Relaxed structures: CaMgLa2

In CaMgLa2, every Ca atom was replaced by Na, Sc or Sr. Each began in the structure of CaMgLa2, and the atoms and the lattice relaxed within its symmetry.

CaMgLa2 (Pmm2), relaxed in PBEsol (our DFT code):
{"group": "Pmm2", "cell": {"a": 3.598, "b": 4.833, "c": 7.411}, "sites": [["Ca", "1a", 0, 0, 0.9998], ["La", "1a", 0, 0, 0.4945], ["La", "1d", 0.5, 0.5, 0.6956], ["Mg", "1d", 0.5, 0.5, 0.2394]]}

CaMgLa2 (Pmm2), relaxed in LDA (VASP):
{"group": "Pmm2", "cell": {"a": 3.529, "b": 4.749, "c": 7.302}, "sites": [["Ca", "1a", 0, 0, 0.001], ["La", "1a", 0, 0, 0.4969], ["La", "1d", 0.5, 0.5, 0.6943], ["Mg", "1d", 0.5, 0.5, 0.2369]]}

CaMgLa2 (Pmm2), relaxed in MS0 (VASP):
{"group": "Pmm2", "cell": {"a": 3.703, "b": 4.878, "c": 7.572}, "sites": [["Ca", "1a", 0, 0, 0.9993], ["La", "1a", 0, 0, 0.4925], ["La", "1d", 0.5, 0.5, 0.692], ["Mg", "1d", 0.5, 0.5, 0.2454]]}

CaMgLa2 (Pmm2), relaxed in r2SCAN+SOC (our DFT code):
{"group": "Pmm2", "cell": {"a": 3.703, "b": 4.926, "c": 7.53}, "sites": [["Ca", "1a", 0, 0, 0.0018], ["La", "1a", 0, 0, 0.4898], ["La", "1d", 0.5, 0.5, 0.6969], ["Mg", "1d", 0.5, 0.5, 0.2407]]}

CaMgLa2 (Pmm2), relaxed in HSE06 (our DFT code):
{"group": "Pmm2", "cell": {"a": 3.706, "b": 5.133, "c": 7.442}, "sites": [["Ca", "1a", 0, 0, 0.9977], ["La", "1a", 0, 0, 0.4838], ["La", "1d", 0.5, 0.5, 0.705], ["Mg", "1d", 0.5, 0.5, 0.2428]]}

CaMgLa2 (Pmm2), relaxed in HSEsol (our DFT code) (doubtful: it relaxed to a cell whose proportions differ from the given one's by over 8%):
{"group": "Pmm2", "cell": {"a": 3.559, "b": 5.173, "c": 7.327}, "sites": [["Ca", "1a", 0, 0, 0.9985], ["La", "1a", 0, 0, 0.4872], ["La", "1d", 0.5, 0.5, 0.7039], ["Mg", "1d", 0.5, 0.5, 0.2396]]}

NaMgLa2 (Pmm2), relaxed in PBEsol (our DFT code):
{"group": "Pmm2", "cell": {"a": 3.504, "b": 4.82, "c": 7.325}, "sites": [["La", "1a", 0, 0, 0.4896], ["La", "1d", 0.5, 0.5, 0.7011], ["Mg", "1d", 0.5, 0.5, 0.2396], ["Na", "1a", 0, 0, 0.9989]]}

NaMgLa2 (Pmm2), relaxed in LDA (VASP):
{"group": "Pmm2", "cell": {"a": 3.434, "b": 4.728, "c": 7.21}, "sites": [["La", "1a", 0, 0, 0.4925], ["La", "1d", 0.5, 0.5, 0.7005], ["Mg", "1d", 0.5, 0.5, 0.2358], ["Na", "1a", 0, 0, 0.0003]]}

NaMgLa2 (Pmm2), relaxed in MS0 (VASP):
{"group": "Pmm2", "cell": {"a": 3.567, "b": 4.896, "c": 7.368}, "sites": [["La", "1a", 0, 0, 0.4867], ["La", "1d", 0.5, 0.5, 0.7023], ["Mg", "1d", 0.5, 0.5, 0.2436], ["Na", "1a", 0, 0, 0.9966]]}

NaMgLa2 (Pmm2), relaxed in r2SCAN+SOC (our DFT code):
{"group": "Pmm2", "cell": {"a": 3.586, "b": 4.937, "c": 7.414}, "sites": [["La", "1a", 0, 0, 0.4837], ["La", "1d", 0.5, 0.5, 0.7044], ["Mg", "1d", 0.5, 0.5, 0.2417], ["Na", "1a", 0, 0, 0.9994]]}

NaMgLa2 (Pmm2), relaxed in HSE06 (our DFT code):
{"group": "Pmm2", "cell": {"a": 3.53, "b": 5.207, "c": 7.351}, "sites": [["La", "1a", 0, 0, 0.4751], ["La", "1d", 0.5, 0.5, 0.7153], ["Mg", "1d", 0.5, 0.5, 0.2472], ["Na", "1a", 0, 0, 0.9916]]}

NaMgLa2 (Pmm2), relaxed in HSEsol (our DFT code):
{"group": "Pmm2", "cell": {"a": 3.467, "b": 5.091, "c": 7.298}, "sites": [["La", "1a", 0, 0, 0.4811], ["La", "1d", 0.5, 0.5, 0.7099], ["Mg", "1d", 0.5, 0.5, 0.2439], ["Na", "1a", 0, 0, 0.9943]]}

ScMgLa2 (Pmm2), relaxed in PBEsol (our DFT code):
{"group": "Pmm2", "cell": {"a": 3.423, "b": 4.83, "c": 6.837}, "sites": [["La", "1a", 0, 0, 0.4831], ["La", "1d", 0.5, 0.5, 0.7351], ["Mg", "1d", 0.5, 0.5, 0.2177], ["Sc", "1a", 0, 0, 0.9932]]}

ScMgLa2 (Pmm2), relaxed in LDA (VASP):
{"group": "Pmm2", "cell": {"a": 3.368, "b": 4.745, "c": 6.756}, "sites": [["La", "1a", 0, 0, 0.4846], ["La", "1d", 0.5, 0.5, 0.7331], ["Mg", "1d", 0.5, 0.5, 0.2162], ["Sc", "1a", 0, 0, 0.9952]]}

ScMgLa2 (Pmm2), relaxed in MS0 (VASP):
{"group": "Pmm2", "cell": {"a": 3.479, "b": 4.925, "c": 6.896}, "sites": [["La", "1a", 0, 0, 0.4837], ["La", "1d", 0.5, 0.5, 0.7338], ["Mg", "1d", 0.5, 0.5, 0.2187], ["Sc", "1a", 0, 0, 0.993]]}

ScMgLa2 (Pmm2), relaxed in r2SCAN+SOC (our DFT code):
{"group": "Pmm2", "cell": {"a": 3.467, "b": 4.975, "c": 6.948}, "sites": [["La", "1a", 0, 0, 0.4767], ["La", "1d", 0.5, 0.5, 0.7393], ["Mg", "1d", 0.5, 0.5, 0.2189], ["Sc", "1a", 0, 0, 0.9944]]}

ScMgLa2 (Pmm2), relaxed in HSE06 (our DFT code):
{"group": "Pmm2", "cell": {"a": 3.493, "b": 5.062, "c": 6.961}, "sites": [["La", "1a", 0, 0, 0.4667], ["La", "1d", 0.5, 0.5, 0.7516], ["Mg", "1d", 0.5, 0.5, 0.2231], ["Sc", "1a", 0, 0, 0.9878]]}

ScMgLa2 (Pmm2), relaxed in HSEsol (our DFT code):
{"group": "Pmm2", "cell": {"a": 3.435, "b": 4.979, "c": 6.891}, "sites": [["La", "1a", 0, 0, 0.471], ["La", "1d", 0.5, 0.5, 0.746], ["Mg", "1d", 0.5, 0.5, 0.2208], ["Sc", "1a", 0, 0, 0.9914]]}

SrMgLa2 (Pmm2), relaxed in PBEsol (our DFT code):
{"group": "Pmm2", "cell": {"a": 3.722, "b": 4.758, "c": 7.844}, "sites": [["La", "1a", 0, 0, 0.4905], ["La", "1d", 0.5, 0.5, 0.682], ["Mg", "1d", 0.5, 0.5, 0.2567], ["Sr", "1a", 0, 0, 0]]}

SrMgLa2 (Pmm2), relaxed in LDA (VASP):
{"group": "Pmm2", "cell": {"a": 3.646, "b": 4.688, "c": 7.726}, "sites": [["La", "1a", 0, 0, 0.4925], ["La", "1d", 0.5, 0.5, 0.6816], ["Mg", "1d", 0.5, 0.5, 0.2546], ["Sr", "1a", 0, 0, 0.0005]]}

SrMgLa2 (Pmm2), relaxed in MS0 (VASP):
{"group": "Pmm2", "cell": {"a": 3.825, "b": 4.768, "c": 8.06}, "sites": [["La", "1a", 0, 0, 0.4896], ["La", "1d", 0.5, 0.5, 0.6766], ["Mg", "1d", 0.5, 0.5, 0.2618], ["Sr", "1a", 0, 0, 0.0012]]}

SrMgLa2 (Pmm2), relaxed in r2SCAN+SOC (our DFT code):
{"group": "Pmm2", "cell": {"a": 3.839, "b": 4.851, "c": 7.975}, "sites": [["La", "1a", 0, 0, 0.4865], ["La", "1d", 0.5, 0.5, 0.6813], ["Mg", "1d", 0.5, 0.5, 0.2581], ["Sr", "1a", 0, 0, 0.0034]]}

SrMgLa2 (Pmm2), relaxed in HSE06 (our DFT code):
{"group": "Pmm2", "cell": {"a": 3.906, "b": 4.905, "c": 7.95}, "sites": [["La", "1a", 0, 0, 0.4838], ["La", "1d", 0.5, 0.5, 0.6832], ["Mg", "1d", 0.5, 0.5, 0.2602], ["Sr", "1a", 0, 0, 0.002]]}

SrMgLa2 (Pmm2), relaxed in HSEsol (our DFT code):
{"group": "Pmm2", "cell": {"a": 3.841, "b": 4.806, "c": 7.871}, "sites": [["La", "1a", 0, 0, 0.4864], ["La", "1d", 0.5, 0.5, 0.6818], ["Mg", "1d", 0.5, 0.5, 0.2588], ["Sr", "1a", 0, 0, 0.0022]]}

SrMgLa2 (Pmm2), held on the lattice of CaMgLa2, relaxed in r2SCAN (our DFT code):
{"group": "Pmm2", "cell": {"a": 3.699, "b": 4.921, "c": 7.535}, "sites": [["La", "1a", 0, 0, 0.489], ["La", "1d", 0.5, 0.5, 0.6865], ["Mg", "1d", 0.5, 0.5, 0.2478], ["Sr", "1a", 0, 0, 0.006]]}

SrMgLa2 (Pmm2), held on the lattice of CaMgLa2, relaxed in PBEsol (our DFT code):
{"group": "Pmm2", "cell": {"a": 3.598, "b": 4.833, "c": 7.411}, "sites": [["La", "1a", 0, 0, 0.4928], ["La", "1d", 0.5, 0.5, 0.6874], ["Mg", "1d", 0.5, 0.5, 0.246], ["Sr", "1a", 0, 0, 0.003]]}

SrMgLa2 (Pmm2), held on the lattice of CaMgLa2, relaxed in LDA (VASP):
{"group": "Pmm2", "cell": {"a": 3.529, "b": 4.749, "c": 7.302}, "sites": [["La", "1a", 0, 0, 0.4945], ["La", "1d", 0.5, 0.5, 0.6868], ["Mg", "1d", 0.5, 0.5, 0.2441], ["Sr", "1a", 0, 0, 0.0038]]}

SrMgLa2 (Pmm2), held on the lattice of CaMgLa2, relaxed in MS0 (VASP):
{"group": "Pmm2", "cell": {"a": 3.703, "b": 4.878, "c": 7.572}, "sites": [["La", "1a", 0, 0, 0.4912], ["La", "1d", 0.5, 0.5, 0.683], ["Mg", "1d", 0.5, 0.5, 0.2508], ["Sr", "1a", 0, 0, 0.0041]]}

SrMgLa2 (Pmm2), held on the lattice of CaMgLa2, relaxed in r2SCAN+SOC (our DFT code):
{"group": "Pmm2", "cell": {"a": 3.704, "b": 4.926, "c": 7.53}, "sites": [["La", "1a", 0, 0, 0.4887], ["La", "1d", 0.5, 0.5, 0.6869], ["Mg", "1d", 0.5, 0.5, 0.2477], ["Sr", "1a", 0, 0, 0.0059]]}

SrMgLa2 (Pmm2), held on the lattice of CaMgLa2, relaxed in HSE06 (our DFT code):
{"group": "Pmm2", "cell": {"a": 3.707, "b": 5.131, "c": 7.442}, "sites": [["La", "1a", 0, 0, 0.4853], ["La", "1d", 0.5, 0.5, 0.6922], ["Mg", "1d", 0.5, 0.5, 0.2474], ["Sr", "1a", 0, 0, 0.0043]]}

SrMgLa2 (Pmm2), held on the lattice of CaMgLa2, relaxed in HSEsol (our DFT code) (doubtful: it relaxed to a cell whose proportions differ from the given one's by over 8%):
{"group": "Pmm2", "cell": {"a": 3.559, "b": 5.173, "c": 7.327}, "sites": [["La", "1a", 0, 0, 0.4876], ["La", "1d", 0.5, 0.5, 0.6932], ["Mg", "1d", 0.5, 0.5, 0.2437], ["Sr", "1a", 0, 0, 0.0048]]}
